Relaxed structures: GaAl2P2As

In GaAl2P2As, every As atom was replaced by N or Sb. Each began in the structure of GaAl2P2As, and the atoms and the lattice relaxed within its symmetry.

GaAl2P2As (Imm2), relaxed in PBEsol (VASP):
{"group": "Imm2", "cell": {"a": 3.916, "b": 3.917, "c": 16.558}, "sites": [["Al", "2b", 0, 0.5, 0.333], ["Al", "2b", 0, 0.5, 0.9961], ["As", "2a", 0, 0, 0.5836], ["Ga", "2b", 0, 0.5, 0.6708], ["P", "2a", 0, 0, 0.2519], ["P", "2a", 0, 0, 0.9146]]}

GaAl2P2Sb (Imm2), held on the lattice of GaAl2P2As, relaxed in PBEsol (VASP):
{"group": "Imm2", "cell": {"a": 3.916, "b": 3.917, "c": 16.558}, "sites": [["Al", "2b", 0, 0.5, 0.3328], ["Al", "2b", 0, 0.5, 0.9865], ["Ga", "2b", 0, 0.5, 0.6801], ["P", "2a", 0, 0, 0.2566], ["P", "2a", 0, 0, 0.9096], ["Sb", "2a", 0, 0, 0.5844]]}
